Relaxed structures from a DFT study of Zn on Ce's site in CeO2 (Fm-3m)

They can include metastable forms and reference structures, such as a clean host or a free molecule. Learned potentials proposed many of the starting structures, and made any amorphous part.

A periodic cell (Ce38O78Zn), relaxed in r2SCAN:
117
Lattice="-8.1565 5.4377 8.1565 -8.1565 -8.1565 5.4377 8.1565 5.4377 8.1565" pbc="T T T"
O -1.36 -1.38 1.364
Ce -2.694 0.01 2.685
O 1.352 1.339 3.796
O -4.056 -4.064 4.059
O -4.075 -1.361 4.069
O -1.339 -1.354 4.068
O -4.077 1.356 4.072
O -1.358 1.364 4.15
Ce -5.369 -5.364 5.381
Ce -2.7 -2.699 5.43
Ce -5.435 -0.012 5.423
Ce -0.005 -0.012 5.424
Ce 2.722 2.715 5.407
O -7.122 -7.037 5.528
Ce -2.73 2.699 5.453
O 1.355 1.353 6.685
O -6.779 -4.226 6.805
O -4.057 -4.061 6.775
O -6.795 -1.43 6.794
O -4.082 -1.36 6.795
O -1.358 -1.358 6.767
O -6.802 1.312 6.797
O -4.088 1.355 6.791
O -1.363 1.351 6.825
O -6.763 4.02 6.786
O -4.066 4.073 6.81
O -1.364 4.078 6.798
O 1.358 4.065 6.791
O 4.073 4.059 6.773
Ce -0.007 2.721 8.139
Ce 2.711 5.427 8.144
Ce -8.273 -5.392 8.175
Ce -5.441 -2.738 8.163
Ce -8.158 -0.009 8.155
Ce -2.735 -0.012 8.151
Ce -5.457 2.71 8.161
Zn -8.193 4.857 8.175
Ce -2.733 5.436 8.152
O -9.547 -4.08 9.511
O -6.831 -4.078 9.531
O -4.101 -4.106 9.493
O -9.517 -1.366 9.514
O -6.795 -1.369 9.511
O -4.081 -1.374 9.514
O -1.353 -1.361 9.462
O -9.521 1.345 9.512
O -6.809 1.353 9.512
O -4.089 1.35 9.514
O -1.381 1.358 9.527
O 1.34 1.365 9.456
O -4.052 4.066 9.523
O -1.355 4.079 9.508
O 1.352 4.075 9.512
O 4.074 4.067 9.499
O -6.765 4.076 9.587
Ce 2.718 2.732 10.849
Ce -8.16 -2.717 10.884
Ce -2.693 -2.708 10.907
Ce -10.867 -0.005 10.856
Ce -5.436 -0.011 10.877
Ce -0.074 0.015 10.867
Ce -8.152 2.718 10.872
Ce -2.713 2.705 10.879
Ce -5.39 5.327 10.91
Ce -0.013 5.437 10.876
O -1.471 -1.237 12.118
O -12.236 -1.356 12.226
O -9.527 -1.364 12.235
O -6.822 -1.367 12.231
O -4.122 -1.386 12.241
O -6.789 1.344 12.239
O -4.069 1.337 12.236
O -9.511 1.359 12.235
O -1.34 1.408 12.242
O 1.379 1.37 12.208
O -4.071 4.049 12.236
O -1.355 4.091 12.236
O 1.358 4.08 12.225
O -1.364 6.804 12.228
O 1.361 6.788 12.232
O -6.776 4.056 12.299
O -4.074 6.762 12.252
Ce -8.169 0 13.592
Ce -2.693 -0.041 13.59
Ce -5.435 2.682 13.617
Ce 0.005 2.716 13.585
Ce -2.709 5.442 13.608
Ce -0.003 8.161 13.601
O -6.839 -1.365 14.95
O -4.115 -1.383 14.941
O -12.395 -1.352 14.966
O -9.593 -1.36 14.952
O -6.8 1.349 14.952
O -4.08 1.344 14.968
O -9.511 1.357 14.959
O -1.358 1.418 14.95
O -6.801 4.071 15.011
O -4.084 4.072 14.954
O -1.358 4.098 14.951
O -4.09 6.79 14.954
O -1.363 6.802 14.953
O -1.35 9.519 14.954
O -1.428 -1.254 15.084
Ce -10.89 0 16.32
Ce -5.442 -0.023 16.308
Ce -8.161 2.713 16.326
Ce -2.739 2.729 16.306
Ce -5.445 5.43 16.321
Ce -2.721 8.165 16.303
O -4.096 1.346 17.688
O -9.528 1.356 17.673
O -6.801 1.351 17.663
O -4.078 4.062 17.661
O -4.092 6.782 17.67
O -6.79 4.076 17.775
Ce -5.43 2.65 19.031
O -6.814 4.082 20.438

A periodic cell (Ce38O78Zn, charge +2), relaxed in r2SCAN:
117
Lattice="-8.1565 5.4377 8.1565 -8.1565 -8.1565 5.4377 8.1565 5.4377 8.1565" pbc="T T T"
O -1.383 -1.326 1.41
Ce -2.775 -0.102 2.752
O -1.34 1.345 3.784
O -4.091 -4.111 4.074
O -4.082 -1.395 4.07
O -1.375 -1.378 4.121
O -4.067 1.327 4.087
O 1.404 1.383 4.116
Ce -5.462 -5.491 5.407
Ce -5.425 -0.026 5.439
Ce 0.014 -0.006 5.408
Ce -2.721 2.72 5.393
Ce 2.762 2.705 5.441
Ce -2.716 -2.759 5.456
O -1.346 1.353 6.667
O -6.786 4.039 6.741
O -6.785 -4.081 6.786
O -4.07 -4.105 6.793
O -6.798 -1.377 6.781
O -4.064 -1.375 6.777
O -1.342 -1.371 6.833
O -6.78 1.321 6.767
O -4.051 1.343 6.795
O 1.369 1.357 6.797
O -4.124 4.051 6.758
O -1.338 4.064 6.782
O 1.477 4.081 6.785
O 4.363 4.082 6.798
O -6.883 -6.829 6.851
Ce -5.433 -2.719 8.118
Ce -8.146 -0.006 8.138
Ce -2.691 0.006 8.124
Ce 0.027 2.712 8.124
Ce -2.711 5.42 8.134
Ce -8.053 -5.377 8.187
Ce -5.394 2.669 8.187
Zn -7.985 5.288 8.7
O -1.325 1.358 9.44
O -9.481 -4.07 9.52
O -6.773 -4.075 9.508
O -4.088 -4.06 9.502
O -9.506 -1.361 9.498
O -6.797 -1.364 9.492
O -4.074 -1.362 9.478
O -6.795 1.322 9.496
O -4.059 1.344 9.501
O 1.388 1.347 9.514
O -9.503 1.355 9.521
O -6.716 3.993 9.538
O 4.053 4.05 9.515
O -4.035 4.06 9.494
O -1.332 4.065 9.488
O 1.367 4.07 9.488
O -1.363 -1.361 9.579
Ce -2.79 -2.677 10.766
Ce -5.468 -0.001 10.85
Ce -2.696 2.733 10.838
Ce 0.019 5.402 10.831
Ce -8.14 -2.71 10.869
Ce -10.859 -0.02 10.892
Ce 0.077 0.005 10.864
Ce -8.153 2.714 10.877
Ce 2.705 2.693 10.88
Ce -5.425 5.431 10.866
O -12.179 -1.389 12.228
O -9.491 -1.373 12.219
O -6.795 -1.364 12.224
O -4.116 -1.341 12.19
O -6.811 1.366 12.213
O -4.114 1.401 12.194
O -1.373 1.36 12.191
O 1.34 1.381 12.235
O -6.813 4.095 12.22
O -4.075 4.103 12.22
O -1.356 4.064 12.216
O 1.358 4.062 12.221
O -4.046 6.812 12.243
O -1.33 6.754 12.192
O 1.394 6.764 12.183
O -1.388 -1.387 12.257
O -9.52 1.343 12.254
Ce -2.823 0.121 13.516
Ce 0.068 8.049 13.477
Ce -5.395 -2.712 13.584
Ce -8.141 -0.011 13.589
Ce -5.459 2.75 13.578
Ce -0.005 2.71 13.57
Ce -2.714 5.435 13.577
O -1.249 -1.551 13.691
O -12.254 -1.382 14.949
O -9.503 -1.372 14.93
O -6.727 -1.371 14.918
O -6.8 1.357 14.933
O -4.102 1.394 14.919
O -6.797 4.078 14.919
O -4.067 4.09 14.938
O -1.352 4.081 14.936
O -1.37 6.913 14.934
O -3.955 -1.347 14.953
O -9.509 1.343 15
O -1.374 1.258 14.953
O -4.075 6.801 14.972
O -0.046 9.715 15.134
Ce -10.873 -0.019 16.3
Ce -5.408 -0.002 16.281
Ce -8.145 2.703 16.314
Ce -2.7 2.715 16.302
Ce -5.428 5.431 16.281
Ce -2.722 8.094 16.408
O -6.776 1.337 17.625
O -4.044 1.35 17.628
O -6.794 4.069 17.603
O -4.066 4.075 17.655
O -4.047 6.791 17.672
O -9.541 1.326 17.79
Ce -5.416 2.779 18.989
O -6.677 4.167 20.259

A periodic cell (Ce38O78Zn, charge +4, atomic moments summing to 1.7 μB), relaxed in r2SCAN:
117
Lattice="-8.1565 5.4377 8.1565 -8.1565 -8.1565 5.4377 8.1565 5.4377 8.1565" pbc="T T T"
O -1.373 -1.304 1.405
Ce -2.795 -0.095 2.785
O -1.363 1.356 3.796
O -4.105 -4.106 4.073
O -4.096 -1.384 4.08
O -1.392 -1.38 4.131
O -4.091 1.343 4.097
O 1.391 1.385 4.106
Ce -5.479 -5.478 5.394
Ce -5.439 -0.019 5.442
Ce -0.005 0.002 5.409
Ce -2.738 2.733 5.4
Ce 2.737 2.699 5.438
Ce -2.732 -2.76 5.466
O -1.359 1.36 6.661
O -6.932 -6.809 6.844
O -6.809 -4.068 6.778
O -4.093 -4.113 6.783
O -4.08 -1.372 6.774
O -6.813 -1.348 6.776
O -4.049 1.344 6.811
O -6.778 1.382 6.761
O 1.358 1.361 6.788
O -4.212 4.057 6.758
O -1.382 4.07 6.778
O 1.454 4.087 6.783
O 4.332 4.093 6.794
O -1.354 -1.373 6.864
Ce -5.46 -2.713 8.101
Ce -8.152 0.004 8.147
Ce -2.693 0.001 8.121
Ce 0.017 2.722 8.109
Ce -8.079 -5.352 8.214
Ce -5.358 2.644 8.212
Zn -7.957 5.265 8.909
O -1.318 1.355 9.43
O -9.494 -4.056 9.521
O -6.787 -4.067 9.509
O -4.108 -4.068 9.484
O -6.812 -1.363 9.492
O -4.098 -1.372 9.463
O -9.516 -1.343 9.5
O -6.794 1.314 9.504
O -4.056 1.334 9.512
O -9.511 1.371 9.526
O 1.386 1.353 9.506
O -6.679 3.961 9.547
O -4.017 4.049 9.498
O -1.331 4.062 9.483
O 1.37 4.074 9.48
O 4.054 4.063 9.521
O -1.371 -1.37 9.648
Ce -2.852 -2.705 10.713
Ce 0.095 0.04 10.81
Ce -2.692 2.726 10.838
Ce 0.013 5.382 10.814
Ce -8.151 -2.699 10.871
Ce -10.862 -0.006 10.897
Ce -5.481 -0.006 10.853
Ce -8.164 2.692 10.904
Ce 2.702 2.706 10.883
Ce -5.41 5.426 10.886
O -12.193 -1.382 12.219
O -9.492 -1.367 12.222
O -6.781 -1.361 12.227
O -4.07 -1.321 12.179
O -1.393 1.296 12.181
O -6.829 1.365 12.231
O -4.14 1.423 12.206
O 1.327 1.381 12.223
O -1.366 4.029 12.215
O -6.828 4.102 12.218
O -4.086 4.111 12.219
O 1.348 4.061 12.22
O -1.352 6.726 12.178
O -4.06 6.808 12.238
O 1.363 6.754 12.174
O -9.53 1.344 12.262
O -1.359 -1.488 12.451
Ce 0.016 7.99 13.428
Ce -2.886 0.187 13.539
Ce -10.877 -2.731 13.572
Ce -5.403 -2.706 13.584
Ce -8.152 -0.013 13.602
Ce -0.013 2.713 13.565
Ce -5.491 2.766 13.586
Ce -2.733 5.425 13.579
O -1.25 -1.6 13.778
O -12.284 -1.387 14.942
O -9.519 -1.377 14.924
O -6.724 -1.367 14.922
O -3.932 -1.333 14.947
O -1.4 1.258 14.941
O -4.131 1.411 14.928
O -6.816 4.083 14.914
O -4.081 4.099 14.936
O -1.36 4.092 14.934
O -1.372 6.938 14.932
O 1.147 9.505 14.908
O -9.527 1.339 15.013
O -6.819 1.357 14.969
O -4.085 6.805 14.969
O -0.118 9.826 15.219
Ce -10.897 -0.032 16.279
Ce -5.423 0.006 16.299
Ce -8.153 2.699 16.318
Ce -2.703 2.739 16.305
Ce -5.436 5.44 16.267
Ce -2.756 8.091 16.41
O -4.05 1.374 17.634
O -6.796 4.073 17.587
O -6.783 1.327 17.684
O -4.075 4.088 17.658
O -4.059 6.799 17.672
O -9.554 1.311 17.803
Ce -5.393 2.81 18.968
O -6.702 4.163 20.239

A periodic cell (Ce38O78Zn, charge -1, atomic moments summing to 0.9 μB), relaxed in r2SCAN:
117
Lattice="-8.1565 5.4377 8.1565 -8.1565 -8.1565 5.4377 8.1565 5.4377 8.1565" pbc="T T T"
O -1.341 -1.324 1.326
Ce -2.732 0.002 2.752
O -4.072 -4.075 4.07
O -4.081 -1.36 4.087
O -1.372 -1.361 4.058
O 1.35 1.35 4.124
O -4.075 1.356 4.079
O -1.367 1.361 4.055
Ce -5.455 -5.477 5.44
Ce -2.717 -2.732 5.436
Ce 0.001 -0.001 5.439
Ce -2.712 2.73 5.439
Ce 2.721 2.709 5.437
Ce -5.437 0.006 5.452
O -6.689 3.98 6.693
O -4.075 -4.082 6.802
O -6.811 -4.044 6.791
O -6.796 -1.36 6.797
O -4.075 -1.359 6.797
O -1.361 -1.359 6.797
O -6.811 1.325 6.802
O -4.075 1.363 6.793
O -1.356 1.361 6.79
O 1.362 1.357 6.819
O -4.024 4.09 6.801
O -1.325 4.073 6.796
O 1.383 4.078 6.798
O 4.095 4.07 6.796
O -6.689 -6.699 6.902
Ce -8.106 -5.461 8.135
Ce -5.437 -2.725 8.143
Ce -8.155 -0.001 8.156
Ce -2.717 0.013 8.158
Ce 0.013 2.714 8.164
Ce -5.455 2.759 8.154
Ce -2.695 5.438 8.156
Ce 2.731 5.438 8.157
Zn 7.352 5.438 8.157
O -9.504 -4.069 9.518
O -6.781 -4.096 9.51
O -4.075 -4.075 9.514
O -9.513 -1.353 9.517
O -6.794 -1.381 9.512
O -4.081 -1.359 9.508
O -1.373 -1.358 9.535
O -6.807 1.314 9.506
O -9.523 1.383 9.517
O -4.072 1.357 9.523
O -1.349 1.362 9.507
O 1.375 1.353 9.533
O -4.026 4.083 9.505
O -1.324 4.077 9.521
O 1.382 4.079 9.517
O 4.097 4.076 9.524
O -6.689 3.974 9.613
Ce -2.732 -2.721 10.843
Ce -5.456 5.435 10.835
Ce -8.143 -2.727 10.87
Ce -10.869 -0.001 10.887
Ce -5.435 0.001 10.865
Ce 0.05 -0.022 10.899
Ce -8.106 2.74 10.851
Ce -2.712 2.72 10.864
Ce 2.721 2.718 10.886
Ce 0.013 5.445 10.88
O -12.182 -1.364 12.247
O -9.48 -1.358 12.229
O -6.775 -1.36 12.235
O -4.059 -1.357 12.226
O -1.366 1.336 12.232
O -9.505 1.357 12.244
O -6.781 1.365 12.217
O -4.076 1.361 12.238
O 1.349 1.405 12.245
O -4.075 4.074 12.23
O -1.357 4.072 12.234
O 1.362 4.099 12.237
O -4.073 6.805 12.238
O -1.347 6.788 12.231
O 1.375 6.814 12.241
O -1.34 -1.394 12.268
O -6.812 4.083 12.269
Ce -8.144 0.005 13.586
Ce -2.732 0.033 13.592
Ce -5.437 2.733 13.588
Ce 0.001 2.72 13.594
Ce -2.716 5.439 13.581
Ce 0.051 8.181 13.615
O -12.181 -1.371 14.949
O -1.34 -1.391 14.919
O -6.795 1.362 14.932
O -9.481 -1.354 14.956
O -6.774 -1.359 14.952
O -4.06 -1.352 14.956
O -1.373 1.34 14.956
O -9.513 1.358 14.959
O -4.08 1.368 14.953
O -6.795 4.078 14.953
O -4.075 4.078 14.954
O -1.36 4.079 14.953
O -4.08 6.789 14.953
O -1.372 6.817 14.952
O -1.34 9.548 14.987
Ce -10.869 -0.011 16.312
Ce -5.435 0.01 16.314
Ce -8.156 2.72 16.311
Ce -2.717 2.717 16.325
Ce -5.436 5.424 16.319
Ce -2.732 8.123 16.315
O -6.806 1.369 17.626
O -6.812 4.072 17.637
O -9.524 1.358 17.696
O -4.072 1.351 17.669
O -4.074 4.083 17.675
O -4.077 6.796 17.67
Ce -5.455 2.721 19.071
O -6.687 4.184 20.292

A periodic cell (Ce38O78Zn, charge +1, atomic moments summing to 0.9 μB), relaxed in r2SCAN:
117
Lattice="-8.1565 5.4377 8.1565 -8.1565 -8.1565 5.4377 8.1565 5.4377 8.1565" pbc="T T T"
O -1.388 -1.411 1.393
Ce -2.691 0.012 2.691
O 1.359 1.348 3.822
O -4.034 -4.04 4.082
O -4.065 -1.348 4.071
O -1.328 -1.342 4.079
O -4.073 1.361 4.075
O -1.358 1.371 4.144
Ce -5.303 -5.287 5.424
Ce -2.677 -2.673 5.438
Ce -5.431 -0.008 5.427
Ce 0.004 0 5.434
Ce 2.725 2.724 5.418
Ce -2.723 2.701 5.457
O -7.221 -7.104 5.618
O 1.359 1.359 6.695
O -6.765 -4.227 6.806
O -4.034 -4.033 6.797
O -6.791 -1.424 6.801
O -4.076 -1.344 6.8
O -1.348 -1.349 6.772
O -6.799 1.328 6.804
O -4.088 1.367 6.796
O -1.36 1.36 6.822
O -6.767 4.05 6.788
O -4.067 4.083 6.81
O -1.367 4.09 6.805
O 1.357 4.073 6.795
O 4.069 4.063 6.782
Ce -2.739 -0.001 8.15
Ce -0.007 2.737 8.136
Ce 2.714 5.43 8.149
Ce -8.266 -5.382 8.198
Ce -5.437 -2.714 8.185
Ce -8.156 -0.002 8.163
Ce -5.448 2.716 8.165
Zn -8.23 4.709 8.194
O -9.543 -4.074 9.519
O -6.826 -4.063 9.536
O -4.093 -4.095 9.507
O -9.514 -1.364 9.521
O -6.792 -1.351 9.52
O -4.08 -1.363 9.523
O -1.353 -1.346 9.455
O -9.523 1.335 9.523
O -6.807 1.381 9.521
O -4.09 1.364 9.517
O -1.384 1.369 9.527
O 1.328 1.366 9.454
O -4.059 4.08 9.532
O -1.363 4.089 9.511
O 1.348 4.078 9.517
O 4.062 4.065 9.505
O -6.775 4.122 9.578
Ce -0.098 0.045 10.833
Ce -8.161 -2.707 10.892
Ce -2.691 -2.701 10.914
Ce -10.867 -0.004 10.86
Ce -5.432 0 10.887
Ce -8.152 2.712 10.893
Ce -2.715 2.719 10.886
Ce 2.717 2.738 10.853
Ce -5.382 5.338 10.941
Ce -0.012 5.437 10.879
O -1.443 -1.225 12.107
O -9.551 -1.356 12.244
O -6.825 -1.36 12.239
O -4.11 -1.38 12.248
O -12.297 -1.336 12.225
O -6.784 1.349 12.248
O -4.061 1.344 12.242
O 1.397 1.326 12.205
O -9.499 1.368 12.243
O -1.332 1.418 12.238
O -4.066 4.055 12.247
O -1.35 4.098 12.242
O 1.364 4.063 12.231
O -1.356 6.811 12.238
O 1.363 6.781 12.236
O -6.768 4.059 12.311
O -4.065 6.77 12.261
O 1.308 -1.362 12.522
Ce -10.896 -2.713 13.598
Ce -8.166 0.006 13.603
Ce -2.681 -0.036 13.59
Ce -5.427 2.683 13.63
Ce 0.009 2.719 13.589
Ce -2.703 5.443 13.619
Ce 0.001 8.155 13.601
O -4.089 -1.381 14.946
O -9.596 -1.354 14.961
O -6.83 -1.363 14.955
O -12.411 -1.333 14.971
O -4.07 1.345 14.971
O -9.498 1.366 14.973
O -6.793 1.352 14.958
O -1.347 1.417 14.954
O -6.795 4.075 15.046
O -4.078 4.075 14.96
O -1.35 4.095 14.954
O -4.091 6.79 14.968
O -1.36 6.797 14.962
O -1.367 9.502 14.958
O -1.375 -1.26 15.062
Ce -10.875 0.009 16.341
Ce -5.435 -0.028 16.305
Ce -8.159 2.712 16.334
Ce -2.727 2.734 16.304
Ce -5.441 5.434 16.329
Ce -2.739 8.151 16.311
O -6.786 1.347 17.662
O -4.091 1.347 17.691
O -9.517 1.363 17.683
O -4.076 4.053 17.661
O -4.1 6.776 17.685
O -6.791 4.075 17.858
Ce -5.409 2.629 19.004

A periodic cell (Ce38O78Zn, charge +3, atomic moments summing to 0.9 μB), relaxed in r2SCAN:
117
Lattice="-8.1565 5.4377 8.1565 -8.1565 -8.1565 5.4377 8.1565 5.4377 8.1565" pbc="T T T"
O -1.379 -1.31 1.388
Ce -2.79 -0.092 2.756
O -1.357 1.357 3.773
O -4.098 -4.104 4.071
O -4.091 -1.382 4.071
O -1.384 -1.374 4.108
O -4.084 1.345 4.094
O 1.389 1.39 4.119
Ce -5.466 -5.478 5.401
Ce -5.431 -0.017 5.436
Ce 0.003 0 5.4
Ce -2.731 2.731 5.394
Ce 2.747 2.709 5.436
Ce -2.724 -2.751 5.452
O -1.352 1.36 6.656
O -6.795 -4.059 6.781
O -4.081 -4.104 6.784
O -4.073 -1.369 6.772
O -1.348 -1.369 6.829
O -6.804 -1.342 6.777
O -6.775 1.382 6.755
O -4.049 1.35 6.804
O 1.36 1.36 6.796
O -4.205 4.059 6.754
O -1.378 4.07 6.779
O 1.451 4.084 6.782
O 4.33 4.086 6.796
O -6.879 -6.799 6.87
Ce -5.444 -2.708 8.111
Ce -8.148 0.008 8.14
Ce -2.69 0.004 8.118
Ce 0.016 2.71 8.119
Ce -8.067 -5.351 8.196
Ce -5.368 2.661 8.208
Zn -8.01 5.347 8.848
O -1.331 1.354 9.436
O -9.486 -4.059 9.522
O -6.779 -4.062 9.506
O -4.097 -4.058 9.489
O -6.807 -1.354 9.489
O -4.088 -1.356 9.473
O -9.51 -1.346 9.493
O -6.796 1.335 9.495
O -4.065 1.347 9.502
O 1.38 1.344 9.514
O -9.508 1.369 9.517
O -6.717 4.008 9.508
O -4.032 4.056 9.494
O -1.336 4.063 9.483
O 1.363 4.067 9.482
O 4.046 4.056 9.517
O -1.367 -1.37 9.578
Ce -2.819 -2.676 10.755
Ce -2.694 2.725 10.84
Ce 0.011 5.385 10.813
Ce -8.149 -2.701 10.868
Ce -10.855 -0.005 10.891
Ce -5.479 0.001 10.852
Ce 0.072 0 10.858
Ce -8.158 2.715 10.879
Ce 2.696 2.696 10.883
Ce -5.421 5.436 10.871
O -12.17 -1.381 12.216
O -9.489 -1.365 12.216
O -6.798 -1.359 12.221
O -4.114 -1.334 12.187
O -1.38 1.336 12.187
O -6.821 1.369 12.22
O -4.123 1.407 12.193
O 1.332 1.372 12.235
O -1.364 4.047 12.214
O -6.819 4.101 12.204
O -4.082 4.108 12.217
O 1.351 4.058 12.219
O -1.352 6.734 12.174
O 1.369 6.75 12.169
O -4.06 6.814 12.235
O -1.355 -1.455 12.262
O -9.524 1.352 12.252
Ce 0.022 7.997 13.421
Ce -2.839 0.128 13.517
Ce -10.87 -2.728 13.571
Ce -5.41 -2.706 13.581
Ce -8.151 -0.009 13.592
Ce -0.01 2.714 13.567
Ce -5.47 2.752 13.578
Ce -2.733 5.429 13.574
O -1.219 -1.498 13.695
O -12.262 -1.381 14.939
O -9.513 -1.373 14.92
O -6.734 -1.369 14.915
O -4.113 1.396 14.916
O -6.808 4.082 14.908
O -4.075 4.092 14.932
O -1.357 4.103 14.931
O -1.369 6.945 14.926
O 1.154 9.511 14.89
O -3.96 -1.342 14.955
O -9.521 1.346 15.004
O -1.387 1.281 14.951
O -6.81 1.358 14.954
O -4.084 6.8 14.966
O -0.115 9.848 15.178
Ce -10.892 -0.018 16.284
Ce -5.414 0.005 16.283
Ce -8.15 2.705 16.31
Ce -2.7 2.728 16.293
Ce -5.442 5.437 16.273
Ce -2.756 8.095 16.406
O -4.041 1.371 17.626
O -6.795 4.062 17.594
O -6.774 1.323 17.67
O -4.069 4.089 17.651
O -4.061 6.796 17.67
O -9.54 1.315 17.8
Ce -5.383 2.81 18.964
O -6.656 4.153 20.25

A periodic cell (Ce38O78Zn, charge -2), relaxed in r2SCAN:
117
Lattice="-8.1565 5.4377 8.1565 -8.1565 -8.1565 5.4377 8.1565 5.4377 8.1565" pbc="T T T"
O -1.479 -1.46 1.474
Ce -2.692 0.007 2.691
O -4.08 -4.079 4.078
O -4.079 -1.368 4.08
O -1.345 -1.354 4.12
O 1.353 1.342 4.131
O -4.079 1.369 4.079
O -1.356 1.351 4.12
Ce -2.724 -2.722 5.431
Ce -5.434 -0.001 5.433
Ce -0.001 -0.004 5.448
Ce -2.715 2.716 5.441
Ce 2.726 2.718 5.44
Ce -5.477 -5.474 5.457
O -6.672 3.956 6.67
O -4.086 -4.087 6.807
O -6.808 -4.036 6.786
O -6.792 -1.357 6.8
O -4.078 -1.363 6.798
O -1.366 -1.363 6.807
O -6.806 1.318 6.8
O -4.08 1.355 6.792
O -1.359 1.359 6.821
O 1.359 1.36 6.824
O -4.028 4.087 6.806
O -1.333 4.076 6.802
O 1.378 4.072 6.796
O 4.123 4.077 6.797
O -6.699 -6.682 6.918
Zn -7.898 5.178 7.897
Ce -8.164 -5.468 8.133
Ce -5.442 2.723 8.15
Ce -5.434 -2.726 8.162
Ce -8.156 0.001 8.152
Ce -2.718 -0.002 8.169
Ce 0.001 2.709 8.172
Ce -2.72 5.437 8.156
Ce 2.709 5.436 8.157
O -6.873 4.151 9.395
O -9.528 -4.08 9.523
O -6.793 -4.077 9.52
O -4.08 -4.079 9.517
O -9.511 -1.375 9.518
O -6.794 -1.355 9.516
O -4.069 -1.351 9.525
O -1.34 -1.374 9.487
O -9.504 1.322 9.497
O -6.791 1.383 9.512
O -4.074 1.355 9.519
O -1.365 1.353 9.534
O 1.368 1.364 9.522
O -4.107 4.07 9.518
O -1.375 4.076 9.519
O 1.33 4.078 9.522
O 4.026 4.085 9.501
Ce -8.175 2.755 10.835
Ce -5.479 5.451 10.837
Ce -8.157 -2.727 10.871
Ce -2.684 -2.703 10.914
Ce -10.882 0.002 10.876
Ce -5.439 0.003 10.877
Ce -0.017 -0.034 10.918
Ce -2.727 2.722 10.883
Ce 2.72 2.712 10.877
Ce -0.007 5.444 10.875
O -1.484 -1.233 12.137
O -12.263 -1.358 12.226
O -9.534 -1.359 12.23
O -6.826 -1.359 12.23
O -4.132 -1.371 12.246
O 1.359 1.318 12.239
O -9.526 1.362 12.226
O -6.795 1.356 12.229
O -4.081 1.361 12.23
O -6.797 4.071 12.193
O -4.079 4.078 12.24
O -1.365 4.105 12.233
O 1.361 4.07 12.232
O -4.086 6.807 12.227
O -1.369 6.8 12.222
O 1.359 6.793 12.233
O -1.348 1.414 12.251
Ce -8.162 0.006 13.581
Ce -2.692 -0.026 13.607
Ce -5.436 2.719 13.58
Ce -0.002 2.731 13.598
Ce -2.729 5.45 13.592
Ce 0.004 8.167 13.595
O -12.202 -1.376 14.939
O -9.509 -1.358 14.949
O -4.114 -1.363 14.949
O -6.8 1.359 14.927
O -6.792 4.075 14.948
O -1.363 6.831 14.94
O -6.81 -1.356 14.951
O -1.428 -1.289 15.024
O -9.518 1.359 14.953
O -4.083 1.365 14.963
O -1.357 1.401 14.957
O -4.08 4.081 14.951
O -1.364 4.106 14.954
O -4.084 6.795 14.95
O -1.24 9.596 15.022
Ce -10.882 0.005 16.314
Ce -5.439 0.001 16.307
Ce -8.154 2.719 16.309
Ce -2.72 2.722 16.312
Ce -5.435 5.444 16.319
Ce -2.682 8.198 16.326
O -6.806 1.37 17.621
O -9.519 1.354 17.689
O -4.083 1.36 17.676
O -6.787 4.084 17.691
O -4.07 4.09 17.663
O -4.072 6.803 17.68
Ce -5.443 2.717 19.035
O -6.874 3.959 20.463
